Relaxed structures: Zr3Sn3N8

In Zr3Sn3N8, one N atom in 16 (next to 3 Sn and 1 Zr) was replaced by C or O. All runs used one cell of 28 atoms, in which the atoms and the lattice relaxed.

Zr3Sn3N8 (R-3m), relaxed in PBE (VASP):
{"group": "R-3m", "cell": {"a": 6.466, "c": 15.964}, "sites": [["N", "6c", 0, 0, 0.2607], ["N", "18h", 0.0171, 0.5086, 0.2515], ["Sn", "9e", 0, 0.5, 0], ["Zr", "3b", 0, 0, 0.5], ["Zr", "6c", 0, 0, 0.1251]]}

C substituting for N (next to 3 Sn and 1 Zr) in Zr3Sn3N8 (R-3m), 1 in 16, relaxed in PBE (VASP):
28
Lattice="3.2331 5.5999 0 3.2331 -5.5999 0 0 -3.7333 -10.7384" pbc="T T T"
C 3.233 -1.867 -9.526
N 3.233 -7.376 -9.423
N 1.695 -4.712 -9.423
N 4.772 -4.712 -9.423
Zr 3.233 1.867 -8.714
Zr 3.233 -5.6 -8.055
Zr 3.233 -1.867 -7.281
N 3.233 -3.85 -6.669
N 1.515 -0.875 -6.669
N 4.951 -0.875 -6.669
N 3.233 1.867 -6.535
Sn 3.233 -7.463 -5.366
Sn 1.619 -4.668 -5.366
Sn 4.847 -4.668 -5.366
N 3.233 -5.6 -4.205
N 1.542 -2.843 -4.061
N 4.924 -2.843 -4.061
N 3.233 0.086 -4.061
Zr 3.233 -1.867 -3.351
Zr 3.233 1.867 -2.692
Zr 3.233 -5.6 -2.045
N 1.696 0.979 -1.362
N 4.77 0.979 -1.362
N 3.233 3.641 -1.362
N 3.233 -1.867 -1.149
Sn 3.233 0.005 -0.011
Sn 1.621 2.798 -0.011
Sn 4.846 2.798 -0.011

O substituting for N (next to 3 Sn and 1 Zr) in Zr3Sn3N8 (R-3m), 1 in 16, relaxed in PBE (VASP):
28
Lattice="3.2386 5.6094 0 3.2386 -5.6094 0 0 -3.7396 -10.6903" pbc="T T T"
N 3.239 -7.375 -9.384
N 1.71 -4.727 -9.384
N 4.768 -4.727 -9.384
O 3.239 -1.87 -9.446
Zr 3.239 1.87 -8.684
Zr 3.239 -5.609 -8.008
Zr 3.239 -1.87 -7.316
N 3.239 -3.833 -6.652
N 1.538 -0.888 -6.652
N 4.939 -0.888 -6.652
N 3.239 1.87 -6.523
Sn 1.62 0.935 -5.343
Sn 4.857 0.935 -5.343
Sn 3.239 3.739 -5.343
N 3.239 -5.609 -4.158
N 1.528 -2.858 -4.03
N 4.949 -2.858 -4.03
N 3.239 0.106 -4.03
Zr 3.239 -1.87 -3.376
Zr 3.239 1.87 -2.704
Zr 3.239 -5.609 -1.994
N 1.713 0.989 -1.279
N 4.764 0.989 -1.279
N 3.239 3.631 -1.279
N 3.239 -1.87 -1.223
Sn 1.651 -2.786 -0.045
Sn 4.826 -2.786 -0.045
Sn 3.239 -0.036 -0.045
